Crystal record: Hf3TiSe8 (R-3m)

This crystal was derived from ZrSe2 (R-3m) by replacing 75% of the Zr by Hf in an ordered pattern, then replacing Zr by Ti.

The geometry is from r2SCAN+D3(BJ) (VASP, 450 eV cutoff) under symmetry constraints. Single-point runs followed with the hybrid HSE06+D3(BJ) (VASP) and PBEsol (GPAW). Values from rev-vdW-DF2 (VASP) follow a separate relaxation.

Computing times, on virtual CPUs of a shared Intel Xeon server
Method | k-points | One run
r2SCAN+D3(BJ) (VASP) | 5×5×5 | not given
rev-vdW-DF2 (VASP) | 5×5×5 | not given
PBEsol (GPAW) | 5×5×5 | 3.7 min on 2 CPUs
HSE06+D3(BJ) (VASP) | 6×6×6 | not given
One run is the wall time to compute the 12-atom cell from scratch, at fixed geometry with those k-points, plus any analysis of its bands, orbitals and charges, which differs between methods. HSE06+D3(BJ) (VASP) takes its exact exchange from every second k-point along each axis.

Optical values are for the mean permittivity over polarisations, from direct transitions, broadened by 0.1 eV or more, and lack excitons, local fields and phonons. They have a k-mesh of their own (8×8×8), which can leave them a few per cent off. The onset of absorption is not the band gap. In tests on known crystals, it was typically 23% too low in PBEsol and 8% too low in r2SCAN. In tests on known crystals, the index and extinction at 193 nm were typically 0.1 off, and at times 0.6. A method whose gap is too narrow can find absorption in a crystal that is really transparent at that wavelength.

data_Hf3TiSe8
_symmetry_space_group_name_H-M 'R-3m'
_symmetry_Int_Tables_number 166
_cell_length_a 7.402
_cell_length_b 7.402
_cell_length_c 18.923
_cell_angle_alpha 90
_cell_angle_beta 90
_cell_angle_gamma 120
loop_
_atom_site_label
_atom_site_fract_x
_atom_site_fract_y
_atom_site_fract_z
Se1 0.1623 0.3246 0.0811
Se2 0 0 0.2503
Hf1 0 0.5 0
Ti1 0 0 0

Band gap (eV): r2SCAN+D3(BJ) gives 0.32, HSE06+D3(BJ) gives 0.72, rev-vdW-DF2 gives 0.00, PBEsol gives 0.00
Formation energy (eV/atom): r2SCAN+D3(BJ) gives −1.481, rev-vdW-DF2 gives −1.276
Volume per atom (Å³): r2SCAN+D3(BJ) gives 24.94, rev-vdW-DF2 gives 24.76
Onset of strong absorption (10 per μm), in eV: r2SCAN+D3(BJ) gives 1.49
Reflectance at 589 nm (%): r2SCAN+D3(BJ) gives 45.1, rev-vdW-DF2 gives 38.1
Refractive index at 589 nm: r2SCAN+D3(BJ) gives 3.04, rev-vdW-DF2 gives 2.46
Extinction coefficient at 193 nm: r2SCAN+D3(BJ) gives 1.67, rev-vdW-DF2 gives 1.85

In r2SCAN+D3(BJ) the valence edge is mainly Se p; the conduction edge is mainly Ti d and Hf d.